Ni3CuInBi (P3m1)

The starting structure is that of Ni2In (P6_3/mmc), with 1/2 of the In replaced by Bi and 1/4 of the Ni replaced by Cu in one ordered arrangement.

How was it computed?
Structure relaxed by PBEsol in the program VASP. Also run on that structure: the hybrid HSE06 (VASP) and the hybrid M06-SX (VASP). Relaxed separately: the machine-learned potential PET-OMat-S.

Computing times, on virtual CPUs of a shared Intel Xeon server
Method | k-points | One run
PBEsol (VASP) | 10×10×7 | not given
r2SCAN (GPAW) | 10×10×7 | 3.6 min on 8 CPUs
TM (VASP) | 10×10×7 | not given
M06-SX (VASP) | 8×8×6 | not given
HSE06 (VASP) | 8×8×6 | not given
PET-OMat-S | n/a | under 1 s on 1 CPU
PBEsol+DMFT (w2dynamics) | 12×12×8 | not given
One run is the wall time to compute the 6-atom cell from scratch, at fixed geometry with those k-points, plus any analysis of its bands, orbitals and charges, which differs between methods. M06-SX (VASP) takes its exact exchange from every second k-point along each axis. HSE06 (VASP) takes its exact exchange from every second k-point along each axis. DMFT's k-points and times are for primitive cells, which can have fewer atoms, and one run covers its bands and all the iterations of its loop.

A machine-learned potential finds that this structure, once disturbed, distorts and gains at least 24 meV per atom. The properties listed below are for a state with no moment on Ni. HSE06 tends to make a metal's bands too wide and its moments too large, so a GGA is often nearer to measurement. M06-SX tends to make a metal's bands too wide and its moments too large, so a GGA is often nearer to measurement. M06-SX is a screened hybrid meta-GGA of the Minnesota family, meant for both molecules and solids. The density of states is a broadened average over interpolated bands, and can be 20% or more from the value at the Fermi level itself.

Where are the atoms?
data_Ni3CuInBi
_symmetry_space_group_name_H-M 'P3m1'
_symmetry_Int_Tables_number 156
_cell_length_a 4.334
_cell_length_b 4.334
_cell_length_c 5.327
_cell_angle_alpha 90
_cell_angle_beta 90
_cell_angle_gamma 120
loop_
_atom_site_label
_atom_site_fract_x
_atom_site_fract_y
_atom_site_fract_z
Ni1 0 0 0.5053
Ni2 0.6667 0.3333 0.7959
Ni3 0.3333 0.6667 0.2064
Cu1 0 0 0.9819
In1 0.3333 0.6667 0.719
Bi1 0.6667 0.3333 0.2915

What does the calculation predict?
Property | PBEsol | HSE06 | PET-OMat-S | M06-SX
Formation energy (eV/atom) | 0.053 | n/a | 0.097 | n/a
Volume per atom (Å³) | 14.44 | n/a | 15.05 | n/a
Density of states at E_F (states/eV per atom) | 0.48 | 0.30 | n/a | 0.25

It has no band gap in PBEsol, and the states at the Fermi level are mainly Ni d. It has none in M06-SX or HSE06 either. Dynamical mean-field theory (PBEsol+DMFT in w2dynamics; U = 8.5 eV and J = 0.93 eV on Ni d) describes the paramagnet at 600 K. Such results depend on U and J. The paramagnet is a Fermi liquid. It has a mass enhancement of 1.3 and no large unscreened d moment.

What is known of its stability?
At 0 K, PET-OMat-S finds almost no stiffness against one strain. In PBEsol it is unstable against its elements.